Relaxed structures: Sc4AlInN6

A uniaxial stress strained Sc4AlInN6 along [010]. Positive strain is tensile. Indices refer to the conventional cell of the ordered crystal (C2/m). The atoms and the rest of the lattice relaxed, so that the only stress is the imposed one.

Sc4AlInN6 (C2/m), -1% uniaxial strain along [010], relaxed in PBEsol (VASP):
{"group": "C2/m", "cell": {"a": 5.481, "b": 9.275, "c": 5.472, "beta": 109.67}, "sites": [["Al", "2a", 0, 0, 0], ["In", "2d", 0, 0.5, 0.5], ["N", "4i", 0.231, 0, 0.7674], ["N", "8j", 0.2382, 0.1661, 0.2415], ["Sc", "4g", 0, 0.3333, 0], ["Sc", "4h", 0, 0.1662, 0.5]]}

Sc4AlInN6 (C2/m), -0.5% uniaxial strain along [010], relaxed in PBEsol (VASP):
{"group": "C2/m", "cell": {"a": 5.474, "b": 9.321, "c": 5.466, "beta": 109.62}, "sites": [["Al", "2a", 0, 0, 0], ["In", "2d", 0, 0.5, 0.5], ["N", "4i", 0.231, 0, 0.7675], ["N", "8j", 0.2384, 0.1662, 0.2416], ["Sc", "4g", 0, 0.3333, 0], ["Sc", "4h", 0, 0.1661, 0.5]]}

Sc4AlInN6 (C2/m), +0.5% uniaxial strain along [010], relaxed in PBEsol (VASP):
{"group": "C2/m", "cell": {"a": 5.46, "b": 9.415, "c": 5.453, "beta": 109.49}, "sites": [["Al", "2a", 0, 0, 0], ["In", "2d", 0, 0.5, 0.5], ["N", "4i", 0.2309, 0, 0.7677], ["N", "8j", 0.2389, 0.1664, 0.2418], ["Sc", "4g", 0, 0.3334, 0], ["Sc", "4h", 0, 0.1658, 0.5]]}

Sc4AlInN6 (C2/m), +1% uniaxial strain along [010], relaxed in PBEsol (VASP):
{"group": "C2/m", "cell": {"a": 5.454, "b": 9.462, "c": 5.446, "beta": 109.43}, "sites": [["Al", "2a", 0, 0, 0], ["In", "2d", 0, 0.5, 0.5], ["N", "4i", 0.2308, 0, 0.7678], ["N", "8j", 0.2391, 0.1666, 0.242], ["Sc", "4g", 0, 0.3334, 0], ["Sc", "4h", 0, 0.1657, 0.5]]}

Sc4AlInN6 (C2/m), +1% uniaxial strain along [010], other dimensions held, relaxed in PBEsol (VASP):
{"group": "C2/m", "cell": {"a": 5.467, "b": 9.462, "c": 5.459, "beta": 109.56}, "sites": [["Al", "2a", 0, 0, 0], ["In", "2d", 0, 0.5, 0.5], ["N", "4i", 0.2308, 0, 0.7678], ["N", "8j", 0.2391, 0.1665, 0.242], ["Sc", "4g", 0, 0.3334, 0], ["Sc", "4h", 0, 0.1657, 0.5]]}
